Relaxed structures: SrAg2PbGe

In SrAg2PbGe, a fraction x of the Pb atoms was replaced by Al. Every composition used one cell of 10 atoms with 2 of these sites, and the atoms and the lattice relaxed.

SrAg2PbGe (C2), relaxed in r2SCAN:
{"group": "C2", "cell": {"a": 6.332, "b": 12.196, "c": 4.342, "beta": 133.25}, "sites": [["Ag", "2a", 0, 0.3918, 0], ["Ag", "2b", 0, 0.228, 0.5], ["Ge", "2a", 0, 0.6012, 0], ["Pb", "2b", 0, 0.7548, 0.5], ["Sr", "2a", 0, 0.0058, 0]]}

SrAg2PbGe (C2), relaxed in PBEsol:
{"group": "C2", "cell": {"a": 6.257, "b": 12.086, "c": 4.299, "beta": 133.38}, "sites": [["Ag", "2a", 0, 0.3923, 0], ["Ag", "2b", 0, 0.2275, 0.5], ["Ge", "2a", 0, 0.601, 0], ["Pb", "2b", 0, 0.7554, 0.5], ["Sr", "2a", 0, 0.0055, 0]]}

SrAg2PbGe (C2), relaxed in r2SCAN+rVV10:
{"group": "C2", "cell": {"a": 6.285, "b": 12.132, "c": 4.304, "beta": 133.2}, "sites": [["Ag", "2a", 0, 0.3919, 0], ["Ag", "2b", 0, 0.2284, 0.5], ["Ge", "2a", 0, 0.6011, 0], ["Pb", "2b", 0, 0.7551, 0.5], ["Sr", "2a", 0, 0.0053, 0]]}

SrAg2PbGe (C2), relaxed in HSE06:
{"group": "C2", "cell": {"a": 6.343, "b": 12.287, "c": 4.341, "beta": 133.16}, "sites": [["Ag", "2a", 0, 0.3927, 0], ["Ag", "2b", 0, 0.2264, 0.5], ["Ge", "2a", 0, 0.602, 0], ["Pb", "2b", 0, 0.7541, 0.5], ["Sr", "2a", 0, 0.0065, 0]]}

Sr2Ag4AlPbGe2 (C2), relaxed in PBEsol:
{"group": "C2", "cell": {"a": 6.147, "b": 11.819, "c": 6.126, "beta": 92.97}, "sites": [["Ag", "2a", 0, 0.4806, 0], ["Ag", "2b", 0, 0.9805, 0.5], ["Ag", "4c", 0.2254, 0.6391, 0.2758], ["Al", "2b", 0, 0.4947, 0.5], ["Ge", "4c", 0.2383, 0.3555, 0.7371], ["Pb", "2a", 0, 0.0095, 0], ["Sr", "4c", 0.2489, 0.7545, 0.7589]]}

Sr2Ag4AlPbGe2 (C2), relaxed in r2SCAN+rVV10:
{"group": "C2", "cell": {"a": 6.174, "b": 11.887, "c": 6.153, "beta": 93.42}, "sites": [["Ag", "2a", 0, 0.481, 0], ["Ag", "2b", 0, 0.9805, 0.5], ["Ag", "4c", 0.2243, 0.6389, 0.2774], ["Al", "2b", 0, 0.4933, 0.5], ["Ge", "4c", 0.2387, 0.356, 0.7381], ["Pb", "2a", 0, 0.0097, 0], ["Sr", "4c", 0.249, 0.7545, 0.7592]]}

Sr2Ag4AlPbGe2 (C2), relaxed in HSE06:
{"group": "C2", "cell": {"a": 6.219, "b": 12.076, "c": 6.195, "beta": 93.67}, "sites": [["Ag", "2a", 0, 0.4793, 0], ["Ag", "2b", 0, 0.9785, 0.5], ["Ag", "4c", 0.2235, 0.6401, 0.2774], ["Al", "2b", 0, 0.4919, 0.5], ["Ge", "4c", 0.2389, 0.3564, 0.7384], ["Pb", "2a", 0, 0.0085, 0], ["Sr", "4c", 0.2496, 0.7561, 0.76]]}

SrAg2AlGe (C2), relaxed in r2SCAN:
{"group": "C2", "cell": {"a": 6.118, "b": 11.601, "c": 4.219, "beta": 133.55}, "sites": [["Ag", "2a", 0, 0.387, 0], ["Ag", "2b", 0, 0.2341, 0.5], ["Al", "2b", 0, 0.7465, 0.5], ["Ge", "2a", 0, 0.6126, 0], ["Sr", "2a", 0, 0.0016, 0]]}

SrAg2AlGe (C2), relaxed in PBEsol:
{"group": "C2", "cell": {"a": 6.05, "b": 11.506, "c": 4.193, "beta": 133.83}, "sites": [["Ag", "2a", 0, 0.2342, 0], ["Ag", "2b", 0, 0.3873, 0.5], ["Al", "2a", 0, 0.7474, 0], ["Ge", "2b", 0, 0.6112, 0.5], ["Sr", "2b", 0, 0.0016, 0.5]]}

SrAg2AlGe (C2), relaxed in r2SCAN+rVV10:
{"group": "C2", "cell": {"a": 6.085, "b": 11.554, "c": 4.198, "beta": 133.56}, "sites": [["Ag", "2a", 0, 0.3873, 0], ["Ag", "2b", 0, 0.2341, 0.5], ["Al", "2b", 0, 0.7467, 0.5], ["Ge", "2a", 0, 0.6123, 0], ["Sr", "2a", 0, 0.0013, 0]]}

SrAg2AlGe (C2), relaxed in HSE06:
{"group": "C2", "cell": {"a": 6.127, "b": 11.735, "c": 4.211, "beta": 133.38}, "sites": [["Ag", "2a", 0, 0.3888, 0], ["Ag", "2b", 0, 0.2328, 0.5], ["Al", "2b", 0, 0.745, 0.5], ["Ge", "2a", 0, 0.6124, 0], ["Sr", "2a", 0, 0.0027, 0]]}
